Crystal record: HfNiAu3 (Pnma)

The starting structure is that of ZrAu4 (Pnma), with the Au on one of its sites replaced by Ni, and Zr replaced by Hf.

Method
VASP relaxed the atoms and the lattice in PBE, with PBE PAW potentials (Ni_pv, Hf_pv, Au), a 520 eV cutoff, Gaussian smearing of 0.1 eV and 5×6×2 k-points along the computed cell's own vectors. The spins are collinear and spin–orbit coupling is left out, so no moment has an orbital part. An atom's moment is the part within a sphere round it, so the atoms' moments needn't add up to the cell's.

Computing times, on virtual CPUs of a shared server
Method | k-points | Work | Runs | Total CPU time
PBE (VASP) | 5×6×2 | 1 cell of 20 atoms, relaxed | 5 | 4 h
A total includes any relaxation, mostly from another method's geometry, and further runs for band edges, spin states, other properties or references, whose cells and meshes can differ.

The PBE formation energy is against the pure elements, each relaxed by the same method, and has no fitted corrections. In a test on known compounds, such values lay typically 0.05 eV per atom from measured enthalpies, and over 0.18 in one case of ten. It doesn't show whether the crystal is stable against other compounds.

Structure
The crystal is orthorhombic, Pnma (No. 62), with a = 4.988 Å, b = 4.760 Å, c = 14.146 Å. These and the sites are of the conventional cell, and the computed one has 20 atoms.

Element | Site | Position | Spin moment in PBE (μB)
Ni | 4c | 0.1707, 1/4, 0.1980 | 0.00
Hf | 4c | 0.1543, 1/4, 0.5983 | 0.00
Au | 4c | 0.1387, 1/4, 0.7968 | 0.00
Au | 4c | 0.1595, 1/4, 0.3864 | 0.00
Au | 4c | 0.1622, 1/4, 0.0064 | 0.00

Results
Property | Method and value
Net spin moment of the 20-atom cell | PBE gives 0.00 μB
Formation energy | PBE gives −0.376 eV/atom
Volume | PBE gives 16.79 Å³ per atom

In PBE the state given has no atom with a moment of 0.1 μB or more, and no gap or one of under 0.1 eV. Its spins started with sizes of 1.5 μB on Ni. The crystal was first relaxed from a start with parallel spins, and two other patterns of signs were then tried at that geometry. Both ended with much the same moments as the first. An order that wasn't tried may lie lower. The relaxation kept the symmetry of the atoms and their starting spins. Any distortions of under 0.02 Å were then averaged out.